Relaxed structures: SrHfO3

Films of SrHfO3 with (100) faces were cut to different thicknesses. Each has the bulk's composition, and bare surfaces. Indices refer to the conventional cell of the ordered crystal (I4/mcm). The in-plane lattice was held at the bulk's, and all atoms relaxed.

The (100) surface of SrHfO3 (I4/mcm), 8.7 Å film, relaxed in PBE (Quantum ESPRESSO):
30
Lattice="8.3481 0 0 0 5.7885 0 0 0 21.0655" pbc="T T F"
O 4.174 1.098 6.668
O 0 4.691 6.668
Sr 2.087 0 7.538
Sr 6.261 0 7.538
O 2.087 2.894 7.712
O 6.261 2.894 7.712
Hf 4.174 2.708 7.754
Hf 0 3.081 7.754
O 0 1.1 8.715
O 4.174 4.689 8.715
O 4.174 1.81 9.506
O 0 3.978 9.506
Hf 0 0 10.533
O 2.087 0 10.533
Hf 4.174 0 10.533
O 6.261 0 10.533
Sr 2.087 2.894 10.533
Sr 6.261 2.894 10.533
O 0 1.81 11.559
O 4.174 3.978 11.559
O 4.174 1.1 12.351
O 0 4.689 12.351
Hf 0 2.708 13.311
Hf 4.174 3.081 13.311
O 2.087 2.894 13.353
O 6.261 2.894 13.353
Sr 2.087 0 13.527
Sr 6.261 0 13.527
O 0 1.098 14.398
O 4.174 4.691 14.398

The (100) surface of SrHfO3 (I4/mcm), 11.6 Å film, relaxed in PBE (Quantum ESPRESSO):
40
Lattice="8.3481 0 0 0 5.7885 0 0 0 23.9549" pbc="T T F"
O 4.174 1.088 6.662
O 0 4.7 6.662
Sr 2.087 0 7.501
Sr 6.261 0 7.501
O 2.087 2.894 7.707
O 6.261 2.894 7.707
Hf 4.174 2.687 7.771
Hf 0 3.101 7.771
O 0 1.11 8.696
O 4.174 4.679 8.696
O 4.174 1.793 9.518
O 0 3.996 9.518
O 2.087 0 10.55
O 6.261 0 10.55
Hf 0 0.077 10.497
Hf 4.174 5.712 10.497
Sr 2.087 2.894 10.603
Sr 6.261 2.894 10.603
O 0 1.781 11.665
O 4.174 4.008 11.665
O 4.174 1.114 12.289
O 0 4.675 12.289
Sr 2.087 0 13.352
Sr 6.261 0 13.352
O 2.087 2.894 13.405
O 6.261 2.894 13.405
Hf 4.174 2.818 13.458
Hf 0 2.971 13.458
O 0 1.101 14.437
O 4.174 4.687 14.437
O 4.174 1.784 15.259
O 0 4.004 15.259
O 2.087 0 16.248
O 6.261 0 16.248
Hf 0 0.207 16.184
Hf 4.174 5.581 16.184
Sr 2.087 2.894 16.454
Sr 6.261 2.894 16.454
O 0 1.806 17.293
O 4.174 3.983 17.293
